Relaxed structures: IrAl

In IrAl, every Al atom was replaced by Mn or Au. Each began in the structure of IrAl, and the atoms and the lattice relaxed within its symmetry.

IrMn (Pm-3m), spin-polarized, relaxed in PBEsol (GPAW):
{"group": "Pm-3m", "cell": {"a": 3.002}, "sites": [["Ir", "1b", 0.5, 0.5, 0.5], ["Mn", "1a", 0, 0, 0]]}

IrAu (Pm-3m), unstable to distortion according to a learned potential, relaxed in PBEsol (GPAW):
{"group": "Pm-3m", "cell": {"a": 3.153}, "sites": [["Au", "1a", 0, 0, 0], ["Ir", "1b", 0.5, 0.5, 0.5]]}

IrAu (Pm-3m), unstable to distortion according to a learned potential, relaxed in LDA (VASP):
{"group": "Pm-3m", "cell": {"a": 3.13}, "sites": [["Au", "1a", 0, 0, 0], ["Ir", "1b", 0.5, 0.5, 0.5]]}

IrAu (Pm-3m), unstable to distortion according to a learned potential, relaxed in SCAN (VASP):
{"group": "Pm-3m", "cell": {"a": 3.128}, "sites": [["Au", "1a", 0, 0, 0], ["Ir", "1b", 0.5, 0.5, 0.5]]}

IrMn (Pm-3m), held on the lattice of IrAl, spin-polarized, relaxed in PBEsol (GPAW):
{"group": "Pm-3m", "cell": {"a": 2.993}, "sites": [["Ir", "1b", 0.5, 0.5, 0.5], ["Mn", "1a", 0, 0, 0]]}
